Relaxed structures: IrCo5

Shear strain was applied to IrCo5 between [1-100] and [0001]. The strain is the decrease of the right angle between them, in hundredths of a radian. Indices refer to the conventional cell of the ordered crystal (P-62m). On the hexagonal axes of the simpler crystal in which Co and Ir aren't told apart, [0001] is of the type <0001> and [1-100] is of the type <11-20>. Only the atoms relaxed in the strained cells.

IrCo5 (P-62m), spin-polarized, relaxed in HSE06 (our DFT code) (doubtful):
{"group": "P-62m", "cell": {"a": 4.603, "c": 3.956}, "sites": [["Co", "2c", "1/3", "2/3", 0], ["Co", "3g", 0, 0.3503, 0.5], ["Ir", "1a", 0, 0, 0]]}

IrCo5 (P-62m), +1.2% shear strain between [1-100] and [0001], spin-polarized, relaxed in PBEsol (VASP):
{"group": "C2", "cell": {"a": 7.522, "b": 4.343, "c": 4.053, "beta": 90.69}, "sites": [["Co", "2b", 0, 0.3418, 0.5], ["Co", "4c", 0.1667, 0.5001, 0], ["Co", "4c", 0.1709, 0.829, 0.5008], ["Ir", "2a", 0, 0.0001, 0]]}

IrCo5 (P-62m), +1.2% shear strain between [1-100] and [0001], spin-polarized, relaxed in LDA (our DFT code):
{"group": "C2", "cell": {"a": 7.441, "b": 4.296, "c": 3.99, "beta": 90.69}, "sites": [["Co", "2b", 0, 0.3422, 0.5], ["Co", "4c", 0.1667, 0.5001, 0], ["Co", "4c", 0.1711, 0.8288, 0.5007], ["Ir", "2a", 0, 0.0001, 0]]}

IrCo5 (P-62m), +1.2% shear strain between [1-100] and [0001], spin-polarized, relaxed in r2SCAN (our DFT code):
{"group": "C2", "cell": {"a": 7.617, "b": 4.398, "c": 4.085, "beta": 90.69}, "sites": [["Co", "2b", 0, 0.3426, 0.5], ["Co", "4c", 0.1667, 0.5001, 0], ["Co", "4c", 0.1713, 0.8286, 0.501], ["Ir", "2a", 0, 0.0001, 0]]}

IrCo5 (P-62m), +2.4% shear strain between [1-100] and [0001], spin-polarized, relaxed in PBEsol (VASP):
{"group": "C2", "cell": {"a": 7.522, "b": 4.343, "c": 4.053, "beta": 91.38}, "sites": [["Co", "2b", 0, 0.3416, 0.5], ["Co", "4c", 0.1666, 0.5002, 0], ["Co", "4c", 0.1709, 0.8288, 0.5017], ["Ir", "2a", 0, 0.0002, 0]]}

IrCo5 (P-62m), +2.4% shear strain between [1-100] and [0001], spin-polarized, relaxed in LDA (our DFT code):
{"group": "C2", "cell": {"a": 7.441, "b": 4.296, "c": 3.99, "beta": 91.38}, "sites": [["Co", "2b", 0, 0.3421, 0.5], ["Co", "4c", 0.1666, 0.5002, 0], ["Co", "4c", 0.1711, 0.8286, 0.5015], ["Ir", "2a", 0, 0.0002, 0]]}

IrCo5 (P-62m), +2.4% shear strain between [1-100] and [0001], spin-polarized, relaxed in r2SCAN (our DFT code):
{"group": "C2", "cell": {"a": 7.618, "b": 4.398, "c": 4.085, "beta": 91.38}, "sites": [["Co", "2b", 0, 0.3424, 0.5], ["Co", "4c", 0.1667, 0.5003, 0], ["Co", "4c", 0.1713, 0.8284, 0.502], ["Ir", "2a", 0, 0.0003, 0]]}

IrCo5 (P-62m), +3.6% shear strain between [1-100] and [0001], spin-polarized, relaxed in PBEsol (VASP):
{"group": "C2", "cell": {"a": 7.523, "b": 4.343, "c": 4.054, "beta": 92.06}, "sites": [["Co", "2b", 0, 0.3414, 0.5], ["Co", "4c", 0.1666, 0.5005, 0], ["Co", "4c", 0.1709, 0.8285, 0.5025], ["Ir", "2a", 0, 0.0005, 0]]}

IrCo5 (P-62m), +3.6% shear strain between [1-100] and [0001], spin-polarized, relaxed in LDA (our DFT code):
{"group": "C2", "cell": {"a": 7.442, "b": 4.296, "c": 3.991, "beta": 92.06}, "sites": [["Co", "2b", 0, 0.3418, 0.5], ["Co", "4c", 0.1666, 0.5005, 0], ["Co", "4c", 0.1711, 0.8283, 0.5022], ["Ir", "2a", 0, 0.0005, 0]]}

IrCo5 (P-62m), +3.6% shear strain between [1-100] and [0001], spin-polarized, relaxed in r2SCAN (our DFT code):
{"group": "C2", "cell": {"a": 7.618, "b": 4.398, "c": 4.085, "beta": 92.06}, "sites": [["Co", "2b", 0, 0.342, 0.5], ["Co", "4c", 0.1666, 0.5007, 0.9999], ["Co", "4c", 0.1713, 0.8279, 0.503], ["Ir", "2a", 0, 0.0007, 0]]}
